Relaxed structures: Ga2AlN3

In Ga2AlN3, every N atom was replaced by P or As. Each began in the structure of Ga2AlN3, and the atoms and the lattice relaxed within its symmetry.

Ga2AlN3 (C222), relaxed in r2SCAN (VASP):
{"group": "C222", "cell": {"a": 4.461, "b": 13.38, "c": 4.457}, "sites": [["Al", "4g", 0, 0.1675, 0], ["Ga", "2b", 0, 0.5, 0], ["Ga", "2d", 0, 0, 0.5], ["Ga", "4h", 0, 0.3323, 0.5], ["N", "4k", 0.25, 0.25, 0.2372], ["N", "8l", 0.2438, 0.0857, 0.7551]]}

Ga2AlN3 (C222), relaxed in GAM (VASP):
{"group": "C222", "cell": {"a": 4.529, "b": 13.583, "c": 4.526}, "sites": [["Al", "4g", 0, 0.1678, 0], ["Ga", "2b", 0, 0.5, 0], ["Ga", "2d", 0, 0, 0.5], ["Ga", "4h", 0, 0.332, 0.5], ["N", "4k", 0.25, 0.25, 0.2337], ["N", "8l", 0.242, 0.0863, 0.7564]]}

Ga2AlP3 (C222), relaxed in r2SCAN (VASP):
{"group": "C222", "cell": {"a": 5.46, "b": 16.379, "c": 5.456}, "sites": [["Al", "4g", 0, 0.1667, 0], ["Ga", "2b", 0, 0.5, 0], ["Ga", "2d", 0, 0, 0.5], ["Ga", "4h", 0, 0.3336, 0.5], ["P", "4k", 0.25, 0.25, 0.25], ["P", "8l", 0.2499, 0.0833, 0.7504]]}

Ga2AlP3 (C222), relaxed in PBEsol (VASP):
{"group": "C222", "cell": {"a": 5.45, "b": 16.35, "c": 5.449}, "sites": [["Al", "4g", 0, 0.1667, 0], ["Ga", "2b", 0, 0.5, 0], ["Ga", "2d", 0, 0, 0.5], ["Ga", "4h", 0, 0.3337, 0.5], ["P", "4k", 0.25, 0.25, 0.2512], ["P", "8l", 0.2497, 0.4169, 0.7501]]}

Ga2AlP3 (C222), relaxed in GAM (VASP):
{"group": "C222", "cell": {"a": 5.497, "b": 16.492, "c": 5.495}, "sites": [["Al", "4g", 0, 0.1668, 0], ["Ga", "2b", 0, 0.5, 0], ["Ga", "2d", 0, 0, 0.5], ["Ga", "4h", 0, 0.3331, 0.5], ["P", "4k", 0.25, 0.25, 0.2466], ["P", "8l", 0.2484, 0.0839, 0.7514]]}

Ga2AlAs3 (C222), relaxed in r2SCAN (VASP):
{"group": "C222", "cell": {"a": 5.674, "b": 17.02, "c": 5.67}, "sites": [["Al", "4g", 0, 0.1667, 0], ["As", "4k", 0.25, 0.25, 0.2496], ["As", "8l", 0.2497, 0.0834, 0.7506], ["Ga", "2b", 0, 0.5, 0], ["Ga", "2d", 0, 0, 0.5], ["Ga", "4h", 0, 0.3335, 0.5]]}

Ga2AlAs3 (C222), relaxed in PBEsol (VASP):
{"group": "C222", "cell": {"a": 5.672, "b": 17.011, "c": 5.67}, "sites": [["Al", "4g", 0, 0.1668, 0], ["As", "4k", 0.25, 0.25, 0.2507], ["As", "8l", 0.2499, 0.4168, 0.7504], ["Ga", "2b", 0, 0.5, 0], ["Ga", "2d", 0, 0, 0.5], ["Ga", "4h", 0, 0.3337, 0.5]]}

Ga2AlAs3 (C222), relaxed in GAM (VASP):
{"group": "C222", "cell": {"a": 5.811, "b": 17.428, "c": 5.808}, "sites": [["Al", "4g", 0, 0.1668, 0], ["As", "4k", 0.25, 0.25, 0.2462], ["As", "8l", 0.2483, 0.084, 0.7514], ["Ga", "2b", 0, 0.5, 0], ["Ga", "2d", 0, 0, 0.5], ["Ga", "4h", 0, 0.3331, 0.5]]}
